Relaxed structures: WSSe

A second layer was laid on a sheet of WSSe, in different stackings. The atoms and the in-plane lattice relaxed, and the threefold axis kept the layers from sliding.

A sheet of WSSe, two layers, parallel, S over W, relaxed in PBE+D3(BJ) (GPAW):
6
Lattice="3.2184 0 0 -1.6092 2.7872 0 0 0 22.4865" pbc="T T F"
S 0 0 6.506
W 0 1.858 8.05
Se 0 0 9.768
S 0 1.858 12.719
W 1.609 0.929 14.26
Se 0 1.858 15.98

A sheet of WSSe, two layers, parallel, S over a hollow, relaxed in PBE+D3(BJ) (GPAW):
6
Lattice="3.2184 0 0 -1.6092 2.7872 0 0 0 22.4865" pbc="T T F"
S 0 0 6.481
W 0 1.858 8.026
Se 0 0 9.742
S 1.609 0.929 12.744
W 0 0 14.286
Se 1.609 0.929 16.005

A sheet of WSSe, two layers, turned 180°, S over Se, relaxed in PBE+D3(BJ) (GPAW):
6
Lattice="3.2168 0 0 -1.6084 2.7858 0 0 0 23.1865" pbc="T T F"
S 0 0 6.558
W 0 1.857 8.103
Se 0 0 9.822
S 0 0 13.365
W 1.608 0.929 14.908
Se 0 0 16.628

A sheet of WSSe, two layers, turned 180°, S over a hollow, relaxed in PBE+D3(BJ) (GPAW):
6
Lattice="3.2198 0 0 -1.6099 2.7884 0 0 0 22.4865" pbc="T T F"
S 0 0 6.454
W 0 1.859 7.998
Se 0 0 9.714
S 1.61 0.929 12.773
W 0 1.859 14.313
Se 1.61 0.929 16.032
